Crystal record: Cd2Be2STe3 (P3m1)

This crystal was derived from Cd2Hg2STe3 (P3m1; itself made from CdTe by substitution) by replacing Hg by Be.

Method
We optimised the atoms and lattice with plane-wave r2SCAN in our DFT code, keeping the symmetry. For comparison we relaxed it with the hybrid HSE06 (our DFT code) and PBEsol (our DFT code).

Computing times, on virtual CPUs of a shared AMD EPYC server
Method | k-points | One run
r2SCAN (our DFT code) | 7×7×2 | 39 s on 1 CPU
r2SCAN (VASP) | 7×7×2 | not given
PBEsol (our DFT code) | 7×7×2 | 30 s on 1 CPU
r2SCAN+SOC (our DFT code) | 7×7×2 | 56 s on 1 CPU
revM11 (VASP) | 4×4×1 | not given
HSE06 (our DFT code) | 4×4×1 | 46 s on 1 CPU
One run is the wall time to compute the 8-atom cell from scratch, at fixed geometry with those k-points, plus any analysis of its bands, orbitals and charges, which differs between methods. Semilocal runs correct the energies, forces and stresses of HSE06 (our DFT code) for a coarse k-mesh, and a single run's time leaves them out.

A machine-learned potential finds that this structure, once disturbed, distorts and gains at least 81 meV per atom. Spin-orbit coupling is left out of the properties listed below, though the crystal holds Te. The formation energy's elemental references include the S8 molecule. The HSE06 k-mesh is coarse, which can put its gap about 0.1 eV off.

Structure
data_Cd2Be2STe3
_symmetry_space_group_name_H-M 'P3m1'
_symmetry_Int_Tables_number 156
_cell_length_a 4.158
_cell_length_b 4.158
_cell_length_c 14.159
_cell_angle_alpha 90
_cell_angle_beta 90
_cell_angle_gamma 120
loop_
_atom_site_label
_atom_site_fract_x
_atom_site_fract_y
_atom_site_fract_z
S1 0.3333 0.6667 0.9643
Cd1 0 0 0.4964
Cd2 0.3333 0.6667 0.7869
Te1 0 0 0.1753
Te2 0.3333 0.6667 0.4016
Te3 0 0 0.6917
Be1 0 0 0.0036
Be2 0.3333 0.6667 0.2301

Stability
At 0 K, r2SCAN finds a vibration that is very soft or unstable.

Properties
Method | Band gap (eV) | Formation energy (eV/atom) | Volume per atom (Å³) | Harmonic-mean electron mass (m_e)
r2SCAN | 0.91 | −0.418 | 26.50 | 0.220
HSE06 | 1.23 | −0.423 | 26.34 | 0.232
PBEsol | 0.42 | −0.283 | 25.68 | 0.163

In r2SCAN the gap is direct; the valence edge is mainly Te p. revM11 typically makes a semiconductor's gap 4.3 eV too wide. The hybrid revM11 in the program VASP disagrees on the band gap, giving 5.58 eV.